Relaxed structures: Ir2Co3

Films of Ir2Co3 with (110) faces were cut to different thicknesses. Each has the bulk's composition, and bare surfaces. Indices refer to the conventional cell of the ordered crystal (I4/mmm). On the cubic axes of the simpler crystal in which Co and Ir aren't told apart, (110) is of the type {100}. The in-plane lattice was held at the bulk's, and all atoms relaxed.

The (110) surface of Ir2Co3 (I4/mmm), 3.7 Å film, spin-polarized, relaxed in PBEsol:
10
Lattice="3.7261 0 0 -1.863 8.6429 0 0 0 14.8627" pbc="T T F"
Co 0 0 6.57
Co 1.863 1.562 6.614
Ir 0 3.345 6.571
Ir 1.863 5.298 6.571
Co 0 7.081 6.614
Co 0 1.562 8.248
Co 1.863 7.081 8.248
Co 1.863 0 8.293
Ir 1.863 3.345 8.292
Ir 0 5.298 8.292

The (110) surface of Ir2Co3 (I4/mmm), 3.7 Å film, spin-polarized, relaxed in r2SCAN (doubtful):
10
Lattice="3.8342 0 0 -1.9171 8.3785 0 0 0 14.8627" pbc="T T F"
Co 0 0 6.416
Co 1.917 1.451 6.537
Co 0 6.927 6.537
Ir 0 3.189 6.563
Ir 1.917 5.19 6.563
Co 0 1.451 8.326
Ir 1.917 3.189 8.3
Ir 0 5.19 8.3
Co 1.917 6.927 8.326
Co 1.917 0 8.447

The (110) surface of Ir2Co3 (I4/mmm), 5.6 Å film, spin-polarized, relaxed in PBEsol:
15
Lattice="3.7261 0 0 -1.863 8.6429 0 0 0 16.7255" pbc="T T F"
Ir 0 3.348 6.534
Ir 1.863 5.295 6.534
Co 0 0 6.634
Co 1.863 1.572 6.629
Co 0 7.071 6.629
Co 1.863 0 8.363
Co 0 1.572 8.363
Ir 1.863 3.352 8.363
Ir 0 5.291 8.363
Co 1.863 7.071 8.363
Co 0 0 10.091
Co 1.863 1.572 10.097
Co 0 7.071 10.097
Ir 0 3.348 10.191
Ir 1.863 5.295 10.191

The (110) surface of Ir2Co3 (I4/mmm), 5.6 Å film, spin-polarized, relaxed in r2SCAN (doubtful):
15
Lattice="3.8342 0 0 -1.9171 8.3785 0 0 0 16.7255" pbc="T T F"
Co 0 0 6.386
Co 1.917 1.505 6.525
Ir 0 3.202 6.518
Ir 1.917 5.177 6.518
Co 0 6.874 6.525
Co 1.917 0 8.363
Co 0 1.464 8.363
Ir 1.917 3.245 8.363
Ir 0 5.134 8.363
Co 1.917 6.914 8.363
Co 1.917 1.505 10.2
Ir 0 3.202 10.208
Ir 1.917 5.177 10.208
Co 0 6.874 10.2
Co 0 0 10.34

The (110) surface of Ir2Co3 (I4/mmm), 7.5 Å film, spin-polarized, relaxed in PBEsol:
20
Lattice="3.7261 0 0 -1.863 8.6429 0 0 0 18.5882" pbc="T T F"
Ir 0 3.32 6.515
Ir 1.863 5.323 6.515
Co 0 0 6.698
Co 1.863 1.532 6.665
Co 0 7.111 6.665
Ir 1.863 3.381 8.318
Ir 0 5.262 8.318
Co 1.863 0 8.435
Co 0 1.614 8.374
Co 1.863 7.029 8.374
Co 0 0 10.154
Co 1.863 1.614 10.214
Co 0 7.029 10.214
Ir 0 3.381 10.27
Ir 1.863 5.262 10.27
Co 1.863 0 11.89
Co 0 1.532 11.923
Co 1.863 7.111 11.923
Ir 1.863 3.32 12.073
Ir 0 5.323 12.073

The (110) surface of Ir2Co3 (I4/mmm), 7.5 Å film, spin-polarized, relaxed in r2SCAN (doubtful):
20
Lattice="3.8342 0 0 -1.9171 8.3785 0 0 0 18.5882" pbc="T T F"
Co 0 0 6.375
Co 1.917 1.505 6.444
Co 0 6.874 6.444
Ir 0 3.202 6.501
Ir 1.917 5.176 6.501
Co 1.917 0 8.322
Co 0 1.431 8.301
Ir 1.917 3.224 8.319
Ir 0 5.155 8.319
Co 1.917 6.948 8.301
Co 0 0 10.266
Co 1.917 1.431 10.287
Ir 0 3.224 10.269
Ir 1.917 5.155 10.269
Co 0 6.948 10.287
Co 0 1.505 12.145
Ir 1.917 3.202 12.087
Ir 0 5.176 12.087
Co 1.917 6.874 12.145
Co 1.917 0 12.213
